Cubic AuZnGa from first principles

The starting structure is that of AuGa2 (Fm-3m), with 1/2 of the Ga replaced by Zn in one ordered arrangement.

Structure relaxed by PBEsol in our DFT code. Relaxed separately: the machine-learned potential MACE-MPA-0 and LDA (GPAW).

Computing times, on virtual CPUs of a shared Intel Xeon (Granite Rapids) server
Method | k-points | One run
PBEsol (our DFT code) | 10×10×10 | 15 s on 1 CPU
LDA (GPAW) | 10×10×10 | not given
r2SCAN (our DFT code) | 10×10×10 | 15 s on 1 CPU
MACE-MPA-0 | n/a | under 1 s on 1 CPU
One run is the wall time to compute the 3-atom cell from scratch, at fixed geometry with those k-points, plus any analysis of its bands, orbitals and charges, which differs between methods.

The density of states is a broadened average over interpolated bands, and can be 20% or more from the value at the Fermi level itself. The Fermi velocity is from interpolated bands, which at times puts it 10 to 20% too low.

data_AuZnGa
_symmetry_space_group_name_H-M 'F-43m'
_symmetry_Int_Tables_number 216
_cell_length_a 6.019
_cell_length_b 6.019
_cell_length_c 6.019
_cell_angle_alpha 90
_cell_angle_beta 90
_cell_angle_gamma 90
loop_
_atom_site_label
_atom_site_fract_x
_atom_site_fract_y
_atom_site_fract_z
Zn1 0.25 0.25 0.75
Ga1 0.25 0.25 0.25
Au1 0 0 0

At 0 K, PBEsol finds no imaginary vibration at the zone centre.

Property | PBEsol | MACE-MPA-0 | LDA
Formation energy (eV/atom) | −0.197 | −0.211 | −0.226
Volume per atom (Å³) | 18.17 | 19.27 | 17.67
Bulk modulus (GPa) | 97 | 71 | 110
Density of states at E_F (states/eV per atom) | 0.33 | n/a | 0.32
Shear modulus (GPa) | 10 | 7 | 11
Debye temperature from elasticity (K) | 131 | 111 | 133
Highest phonon at Γ (cm⁻¹) | 157 | 135 | 168
Mean Fermi velocity (10⁵ m/s) | 12.1 | n/a | 12.4

It has no band gap in PBEsol.